Relaxed structures: NiB

One point defect at a time was put into NiB: B vacancy; Ni vacancy; H interstitial. The perfect cell has 24 atoms. Its lattice was held, and the atoms relaxed.

A neutral B vacancy in NiB (Cmcm), 24-atom cell, relaxed in PBE (VASP):
{"group": "Imm2", "cell": {"a": 5.963, "b": 8.843, "c": 7.368}, "sites": [["B", "2b", 0, 0.5, 0.1934], ["B", "4c", 0.248, 0, 0.5593], ["B", "4d", 0, 0.1647, 0.1938], ["B", "4d", 0, 0.3252, 0.6897], ["B", "8e", 0.2489, 0.3328, 0.5567], ["Ni", "2a", 0, 0, 0.9859], ["Ni", "2b", 0, 0.5, 0.478], ["Ni", "4c", 0.2442, 0.5, 0.7723], ["Ni", "4d", 0, 0.1553, 0.4813], ["Ni", "4d", 0, 0.3314, 0.9769], ["Ni", "8e", 0.2447, 0.3332, 0.2695]]}

A neutral Ni vacancy in NiB (Cmcm), 24-atom cell, relaxed in PBE (VASP):
{"group": "Imm2", "cell": {"a": 5.963, "b": 8.843, "c": 7.368}, "sites": [["B", "2a", 0, 0, 0.6806], ["B", "2b", 0, 0.5, 0.1947], ["B", "4c", 0.2477, 0.5, 0.0552], ["B", "4d", 0, 0.1605, 0.1849], ["B", "4d", 0, 0.3284, 0.696], ["B", "8e", 0.2497, 0.1671, 0.0619], ["Ni", "2b", 0, 0.5, 0.4831], ["Ni", "4c", 0.2472, 0, 0.2671], ["Ni", "4d", 0, 0.1706, 0.4756], ["Ni", "4d", 0, 0.3283, 0.9789], ["Ni", "8e", 0.2451, 0.1571, 0.7751]]}

A neutral H interstitial in NiB (Cmcm), 24-atom cell, relaxed in PBE (VASP):
25
Lattice="0 0 -5.963 4.4217 -3.684 2.9815 -4.4217 -3.684 -2.9815" pbc="T T T"
Ni -1.56 -4.77 -6.708
B -2.982 -3.225 -6.708
B -2.995 -4.216 -5.208
B -0.034 -4.188 -5.212
Ni -1.513 -2.636 -5.214
Ni -0.021 -6.324 -5.143
Ni -1.511 -4.799 -3.727
Ni 1.428 -4.803 -3.727
B 2.868 -3.277 -3.727
B -2.953 -3.245 -3.727
B -0.042 -3.219 -3.727
Ni -0.041 -1.124 -3.727
Ni -0.021 -6.324 -2.311
B -2.995 -4.216 -2.246
B -0.034 -4.188 -2.242
B 2.905 -4.219 -2.229
Ni -1.513 -2.636 -2.239
Ni 1.43 -2.635 -2.235
H -0.49 -5.991 -0.745
Ni 1.446 -4.812 -0.745
B -0.034 -3.232 -0.745
B 2.89 -3.232 -0.745
Ni -0.037 -1.129 -0.745
B 2.905 -4.219 0.739
Ni 1.43 -2.635 0.745
